Relaxed structures: Ba2PbO4

In Ba2PbO4, every Pb atom was replaced by Zr, Sn or Hf. Each began in the structure of Ba2PbO4, and the atoms and the lattice relaxed within its symmetry.

Ba2SnO4 (I4/mmm), held on the lattice of Ba2PbO4, relaxed in PBEsol (VASP):
{"group": "I4/mmm", "cell": {"a": 4.323, "c": 13.256}, "sites": [["Ba", "4e", 0, 0, 0.3568], ["O", "4c", 0, 0.5, 0], ["O", "4e", 0, 0, 0.1553], ["Sn", "2a", 0, 0, 0]]}
